Relaxed structures: GdAu2In

Films of GdAu2In with (110) faces were cut to different thicknesses. Each has the bulk's composition, and bare surfaces. The in-plane lattice was held at the bulk's, and all atoms relaxed.

The (110) surface of GdAu2In (Fm-3m), 4.9 Å film, spin-polarized, relaxed in PBEsol:
8
Lattice="4.8977 0 0 0 6.9263 0 0 0 15.4488" pbc="T T F"
Au 0 1.67 6.367
Au 0 5.257 6.367
In 2.449 0 6.478
Gd 2.449 3.463 6.753
Gd 0 0 8.696
In 0 3.463 8.971
Au 2.449 1.793 9.081
Au 2.449 5.133 9.081

The (110) surface of GdAu2In (Fm-3m), 7.3 Å film, spin-polarized, relaxed in PBEsol:
12
Lattice="4.8977 0 0 0 6.9263 0 0 0 17.8977" pbc="T T F"
In 2.449 0 6.541
Au 0 1.667 6.52
Gd 2.449 3.463 6.497
Au 0 5.26 6.52
Gd 0 0 8.949
Au 2.449 1.809 8.949
In 0 3.463 8.949
Au 2.449 5.117 8.949
In 2.449 0 11.357
Au 0 1.667 11.378
Gd 2.449 3.463 11.401
Au 0 5.26 11.378

The (110) surface of GdAu2In (Fm-3m), 9.8 Å film, spin-polarized, relaxed in PBEsol:
16
Lattice="4.8977 0 0 0 6.9263 0 0 0 20.3465" pbc="T T F"
Gd 2.449 3.463 6.441
In 2.449 0 6.496
Au 0 1.68 6.55
Au 0 5.247 6.55
Au 2.449 1.786 8.885
Au 2.449 5.14 8.885
Gd 0 0 8.978
In 0 3.463 8.985
In 2.449 0 11.361
Gd 2.449 3.463 11.368
Au 0 1.677 11.462
Au 0 5.249 11.462
Au 2.449 1.784 13.796
Au 2.449 5.143 13.796
Gd 0 0 13.905
In 0 3.463 13.851
